Relaxed structures: FeIr7

In FeIr7, every Fe atom was replaced by Co, Ni or Ru. Each began in the structure of FeIr7, and the atoms and the lattice relaxed within its symmetry.

FeIr7 (Fm-3m), spin-polarized, not the ground state, relaxed in LDA (VASP) (doubtful):
{"group": "Fm-3m", "cell": {"a": 7.565}, "sites": [["Fe", "4a", 0, 0, 0], ["Ir", "4b", 0, 0, 0.5], ["Ir", "24d", 0, 0.25, 0.25]]}

FeIr7 (Fm-3m), spin-polarized, not the ground state, relaxed in mBEEF (VASP):
{"group": "Fm-3m", "cell": {"a": 7.559}, "sites": [["Fe", "4a", 0, 0, 0], ["Ir", "4b", 0, 0, 0.5], ["Ir", "24d", 0, 0.25, 0.25]]}

CoIr7 (Fm-3m), spin-polarized, relaxed in LDA (VASP) (doubtful):
{"group": "Fm-3m", "cell": {"a": 7.568}, "sites": [["Co", "4a", 0, 0, 0], ["Ir", "4b", 0, 0, 0.5], ["Ir", "24d", 0, 0.25, 0.25]]}

CoIr7 (Fm-3m), spin-polarized, relaxed in mBEEF (VASP):
{"group": "Fm-3m", "cell": {"a": 7.538}, "sites": [["Co", "4a", 0, 0, 0], ["Ir", "4b", 0, 0, 0.5], ["Ir", "24d", 0, 0.25, 0.25]]}

NiIr7 (Fm-3m), spin-polarized, relaxed in mBEEF (VASP):
{"group": "Fm-3m", "cell": {"a": 7.53}, "sites": [["Ir", "4b", 0, 0, 0.5], ["Ir", "24d", 0, 0.25, 0.25], ["Ni", "4a", 0, 0, 0]]}

RuIr7 (Fm-3m), relaxed in LDA (VASP):
{"group": "Fm-3m", "cell": {"a": 7.628}, "sites": [["Ir", "4b", 0, 0, 0.5], ["Ir", "24d", 0, 0.25, 0.25], ["Ru", "4a", 0, 0, 0]]}

RuIr7 (Fm-3m), relaxed in mBEEF (VASP):
{"group": "Fm-3m", "cell": {"a": 7.568}, "sites": [["Ir", "4b", 0, 0, 0.5], ["Ir", "24d", 0, 0.25, 0.25], ["Ru", "4a", 0, 0, 0]]}
